Relaxed structures: InTaO4

Biaxial strain was applied to InTaO4 in the (001) plane. Positive strain is tensile. The atoms and the rest of the lattice relaxed, so that the only stress is the imposed one.

InTaO4 (P2/c), relaxed in HSE06 (VASP):
{"group": "P2/c", "cell": {"a": 4.84, "b": 5.804, "c": 5.168, "beta": 91.36}, "sites": [["In", "2e", 0, 0.1762, 0.75], ["O", "4g", 0.2399, 0.122, 0.0998], ["O", "4g", 0.2868, 0.3962, 0.5642], ["Ta", "2f", 0.5, 0.3282, 0.25]]}

InTaO4 (P2/c), -1% biaxial strain in the (001) plane, relaxed in HSE06 (VASP):
{"group": "P2/c", "cell": {"a": 4.791, "b": 5.746, "c": 5.214, "beta": 91.45}, "sites": [["In", "2e", 0, 0.1751, 0.75], ["O", "4g", 0.2399, 0.121, 0.0992], ["O", "4g", 0.2855, 0.3957, 0.5627], ["Ta", "2f", 0.5, 0.3293, 0.25]]}

InTaO4 (P2/c), -1% biaxial strain in the (001) plane, relaxed in PBEsol (VASP):
{"group": "P2/c", "cell": {"a": 4.792, "b": 5.75, "c": 5.217, "beta": 91.38}, "sites": [["In", "2e", 0, 0.1753, 0.75], ["O", "4g", 0.2403, 0.1192, 0.0986], ["O", "4g", 0.2843, 0.3969, 0.5626], ["Ta", "2f", 0.5, 0.3294, 0.25]]}

InTaO4 (P2/c), -1% biaxial strain in the (001) plane, relaxed in r2SCAN (VASP):
{"group": "P2/c", "cell": {"a": 4.8, "b": 5.753, "c": 5.226, "beta": 91.41}, "sites": [["In", "2e", 0, 0.176, 0.75], ["O", "4g", 0.2403, 0.1192, 0.0985], ["O", "4g", 0.2842, 0.3965, 0.562], ["Ta", "2f", 0.5, 0.3282, 0.25]]}

InTaO4 (P2/c), -0.5% biaxial strain in the (001) plane, relaxed in HSE06 (VASP):
{"group": "P2/c", "cell": {"a": 4.816, "b": 5.775, "c": 5.191, "beta": 91.4}, "sites": [["In", "2e", 0, 0.1757, 0.75], ["O", "4g", 0.2399, 0.1215, 0.0995], ["O", "4g", 0.2862, 0.3959, 0.5635], ["Ta", "2f", 0.5, 0.3287, 0.25]]}

InTaO4 (P2/c), -0.5% biaxial strain in the (001) plane, relaxed in PBEsol (VASP):
{"group": "P2/c", "cell": {"a": 4.816, "b": 5.779, "c": 5.193, "beta": 91.32}, "sites": [["In", "2e", 0, 0.1758, 0.75], ["O", "4g", 0.2402, 0.1197, 0.0991], ["O", "4g", 0.285, 0.3973, 0.5635], ["Ta", "2f", 0.5, 0.3288, 0.25]]}

InTaO4 (P2/c), -0.5% biaxial strain in the (001) plane, relaxed in r2SCAN (VASP):
{"group": "P2/c", "cell": {"a": 4.824, "b": 5.782, "c": 5.202, "beta": 91.35}, "sites": [["In", "2e", 0, 0.1765, 0.75], ["O", "4g", 0.2403, 0.1196, 0.0989], ["O", "4g", 0.2849, 0.3968, 0.5628], ["Ta", "2f", 0.5, 0.3276, 0.25]]}

InTaO4 (P2/c), +0.5% biaxial strain in the (001) plane, relaxed in HSE06 (VASP):
{"group": "P2/c", "cell": {"a": 4.864, "b": 5.833, "c": 5.145, "beta": 91.32}, "sites": [["In", "2e", 0, 0.1769, 0.75], ["O", "4g", 0.24, 0.1225, 0.1001], ["O", "4g", 0.2874, 0.3965, 0.5648], ["Ta", "2f", 0.5, 0.3276, 0.25]]}

InTaO4 (P2/c), +0.5% biaxial strain in the (001) plane, relaxed in PBEsol (VASP):
{"group": "P2/c", "cell": {"a": 4.865, "b": 5.837, "c": 5.146, "beta": 91.22}, "sites": [["In", "2e", 0, 0.1769, 0.75], ["O", "4g", 0.2402, 0.1207, 0.0999], ["O", "4g", 0.2863, 0.3979, 0.5651], ["Ta", "2f", 0.5, 0.3278, 0.25]]}

InTaO4 (P2/c), +0.5% biaxial strain in the (001) plane, relaxed in r2SCAN (VASP):
{"group": "P2/c", "cell": {"a": 4.873, "b": 5.84, "c": 5.156, "beta": 91.25}, "sites": [["In", "2e", 0, 0.1775, 0.75], ["O", "4g", 0.2404, 0.1207, 0.0996], ["O", "4g", 0.2862, 0.3973, 0.5643], ["Ta", "2f", 0.5, 0.3265, 0.25]]}

InTaO4 (P2/c), +1% biaxial strain in the (001) plane, relaxed in HSE06 (VASP):
{"group": "P2/c", "cell": {"a": 4.888, "b": 5.862, "c": 5.123, "beta": 91.31}, "sites": [["In", "2e", 0, 0.1776, 0.75], ["O", "4g", 0.24, 0.123, 0.1003], ["O", "4g", 0.288, 0.3968, 0.5653], ["Ta", "2f", 0.5, 0.3272, 0.25]]}

InTaO4 (P2/c), +1% biaxial strain in the (001) plane, relaxed in PBEsol (VASP):
{"group": "P2/c", "cell": {"a": 4.889, "b": 5.866, "c": 5.123, "beta": 91.18}, "sites": [["In", "2e", 0, 0.1775, 0.75], ["O", "4g", 0.2402, 0.1213, 0.1002], ["O", "4g", 0.287, 0.3981, 0.5658], ["Ta", "2f", 0.5, 0.3273, 0.25]]}

InTaO4 (P2/c), +1% biaxial strain in the (001) plane, relaxed in r2SCAN (VASP):
{"group": "P2/c", "cell": {"a": 4.897, "b": 5.869, "c": 5.133, "beta": 91.21}, "sites": [["In", "2e", 0, 0.1781, 0.75], ["O", "4g", 0.2404, 0.1212, 0.0999], ["O", "4g", 0.2869, 0.3975, 0.565], ["Ta", "2f", 0.5, 0.326, 0.25]]}

InTaO4 (P2/c), +1% biaxial strain in the (001) plane, other dimensions held, relaxed in HSE06 (VASP):
{"group": "P2/c", "cell": {"a": 4.888, "b": 5.862, "c": 5.168, "beta": 91.37}, "sites": [["In", "2e", 0, 0.1762, 0.75], ["O", "4g", 0.2396, 0.1244, 0.1006], ["O", "4g", 0.2889, 0.3954, 0.565], ["Ta", "2f", 0.5, 0.3286, 0.25]]}

InTaO4 (P2/c), +1% biaxial strain in the (001) plane, other dimensions held, relaxed in PBEsol (VASP):
{"group": "P2/c", "cell": {"a": 4.889, "b": 5.866, "c": 5.169, "beta": 91.28}, "sites": [["In", "2e", 0, 0.176, 0.75], ["O", "4g", 0.2398, 0.1228, 0.1005], ["O", "4g", 0.2879, 0.3966, 0.5655], ["Ta", "2f", 0.5, 0.3289, 0.25]]}

InTaO4 (P2/c), +1% biaxial strain in the (001) plane, other dimensions held, relaxed in r2SCAN (VASP):
{"group": "P2/c", "cell": {"a": 4.897, "b": 5.869, "c": 5.179, "beta": 91.31}, "sites": [["In", "2e", 0, 0.1768, 0.75], ["O", "4g", 0.24, 0.1226, 0.1002], ["O", "4g", 0.2877, 0.3961, 0.5646], ["Ta", "2f", 0.5, 0.3275, 0.25]]}
